Computed properties of Sr2TiN2I2 (I4/mmm)

This crystal was modelled from Sr2TiN2Cl2 (I4/mmm; itself made from Sr2RuO4 by substitution) by replacing Cl by I.

Method
PBEsol: plane-wave DFT (VASP), gave the structure
r2SCANh: hybrid DFT (VASP), at the PBEsol geometry
LAK: meta-GGA DFT (VASP), at the PBEsol geometry

Computing times, on virtual CPUs of a shared server
Method | k-points | One run
PBEsol (VASP) | 6×6×6 | 4.8 min on 2 CPUs
LAK (VASP) | 6×6×6 | 6.7 min on 2 CPUs
r2SCANh (VASP) | 3×3×3 | 4.4 min on 2 CPUs
One run is the wall time to compute the 7-atom cell from scratch, at fixed geometry with those k-points, plus any analysis of its bands, orbitals and charges, which differs between methods.

The cell's proportions changed by 23% as it relaxed. A machine-learned potential finds that this structure, once disturbed, distorts and gains at least 24 meV per atom. The r2SCANh k-mesh misses a band edge, which was reached by a step of 0.50 eV along the PBEsol bands. Spin-orbit coupling is left out of the properties listed below, though the crystal holds I. The formation energy's elemental references include the I2 molecule.

Structure
Tetragonal, I4/mmm (No. 139), with a = 4.141 Å, c = 18.630 Å
N 4c (0, 1/2, 0)
I 4e (0, 0, 0.1670)
Ti 2a (0, 0, 0)
Sr 4e (0, 0, 0.4151)

Properties
Property | Method and value
Band gap (eV) | PBEsol gives 0.24, r2SCANh gives 0.98, LAK gives 0.55
Formation energy (eV/atom) | PBEsol gives −1.481
Volume per atom (Å³) | PBEsol gives 22.82

Local-orbital PBE in the program CP2K disagrees on the volume per atom, giving 25.58 Å³. The machine-learned potential SevenNet-0 has no result, as it relaxes the crystal to another structure.